Relaxed structures: FeCoTe4

Sheets with different numbers of (100) layers were taken from layered FeCoTe4, stacked as in the bulk. Indices refer to the conventional cell of the ordered crystal (P2/m). On the hexagonal axes of the simpler crystal in which Fe and Co aren't told apart, (100) is of the type {0001}. Each sheet stands free in vacuum, and its atoms and in-plane lattice relaxed.

FeCoTe4 (P2/m), spin-polarized, relaxed in rVV10:
{"group": "P2/m", "cell": {"a": 5.765, "b": 3.77, "c": 6.669, "beta": 90.58}, "sites": [["Co", "1a", 0, 0, 0], ["Fe", "1f", 0, 0.5, 0.5], ["Te", "2m", 0.2452, 0, 0.3287], ["Te", "2n", 0.2381, 0.5, 0.8352]]}

A sheet of FeCoTe4 (P2/m), 1 layer, spin-polarized, unstable to distortion according to a learned potential, relaxed in r2SCAN+rVV10:
6
Lattice="6.3166 0 0 0 3.6245 0 0 0 15.827" pbc="T T F"
Te 2.042 0 6.403
Te 5.32 1.812 6.43
Co 0 0 7.914
Fe 3.158 1.812 7.914
Te 4.274 0 9.424
Te 0.996 1.812 9.397

A sheet of FeCoTe4 (P2/m), 1 layer, spin-polarized, unstable to distortion according to a learned potential, relaxed in rVV10:
6
Lattice="6.4311 0 0 0 3.6318 0 0 0 15.827" pbc="T T F"
Te 2.091 0 6.389
Te 5.367 1.816 6.413
Co 0 0 7.914
Fe 3.216 1.816 7.914
Te 4.34 0 9.438
Te 1.065 1.816 9.414

A sheet of FeCoTe4 (P2/m), 2 layers, spin-polarized, relaxed in r2SCAN+rVV10:
12
Lattice="6.5868 0 0 0 3.6841 0 0 0 21.5929" pbc="T T F"
Te 1.963 0 6.479
Te 5.422 1.842 6.542
Fe 3.174 1.842 7.879
Co 6.472 0 7.976
Te 4.34 0 9.306
Te 0.969 1.842 9.321
Te 2.305 0 12.287
Te 5.675 1.842 12.272
Co 0.173 0 13.617
Fe 3.471 1.842 13.714
Te 4.681 0 15.113
Te 1.222 1.842 15.051

A sheet of FeCoTe4 (P2/m), 2 layers, spin-polarized, relaxed in rVV10:
12
Lattice="6.5672 0 0 0 3.7254 0 0 0 21.5929" pbc="T T F"
Te 5.499 1.863 6.382
Te 2.174 0 6.455
Co 6.546 0 7.866
Fe 3.371 1.863 7.889
Te 1.11 1.863 9.219
Te 4.458 0 9.365
Te 2.166 0 12.228
Te 5.515 1.863 12.374
Co 0.079 0 13.727
Fe 3.253 1.863 13.704
Te 4.451 0 15.138
Te 1.125 1.863 15.211
